ThHf2O6 (C2/m)

ThHf2O6 was built from ThTi2O6 (C2/m) by replacing Ti by Hf.

Method
We optimised the atoms and lattice with plane-wave r2SCAN in our DFT code, keeping the symmetry. We then ran the hybrid HSE06 (VASP) on the result. For comparison we relaxed it with PBEsol (our DFT code) and the machine-learned potential MACE-MPA-0.

Computing times, on virtual CPUs of a shared Intel Xeon (Granite Rapids) server
Method | k-points | One run
r2SCAN (our DFT code) | 7×7×4 | 2.1 min on 1 CPU
PBEsol (our DFT code) | 7×7×4 | 75 s on 1 CPU
r2SCAN+D3(BJ) (our DFT code) | 7×7×4 | 79 s on 1 CPU
HSE06 (VASP) | 4×4×2 | not given
MACE-MPA-0 | n/a | under 1 s on 1 CPU
One run is the wall time to compute the 9-atom cell from scratch, at fixed geometry with those k-points, plus any analysis of its bands, orbitals and charges, which differs between methods.

Spin-orbit coupling is left out of the properties listed below, though the crystal holds Th.

Structure
The crystal is monoclinic, C2/m (No. 12), with a = 10.576 Å, b = 3.940 Å, c = 7.238 Å, β = 119.8°. Its sites are O 4i (0.2691, 0, 0.396), 4i (0.6450, 0, 0.095), 4i (0.0206, 0, 0.693); Hf 4i (0.1772, 0, 0.613); Th 2a (0, 0, 0). Th has 8 O at 2.34 to 2.86 Å; Hf has 6 O at 2.01 to 2.22 Å.

Properties
Property | r2SCAN | HSE06 | PBEsol | MACE-MPA-0
Band gap (eV) | 5.62 | 6.74 | 5.00 | n/a
Formation energy (eV/atom) | −3.872 | n/a | −3.628 | −3.812
Volume per atom (Å³) | 14.54 | n/a | 14.32 | 14.92
Mean static permittivity | 16.7 | n/a | 16.7 | n/a
Bulk modulus (GPa) | n/a | n/a | 144 | 134
Long-wavelength refractive index | 2.00 | n/a | 2.09 | n/a
Shear modulus (GPa) | n/a | n/a | 61 | 60
Debye temperature from elasticity (K) | n/a | n/a | 362 | 361
Highest TO phonon at Γ (cm⁻¹) | 729 | n/a | 719 | 669

In r2SCAN the valence edge is mainly O p.

Stability
At 0 K, r2SCAN finds no imaginary vibration at the zone centre.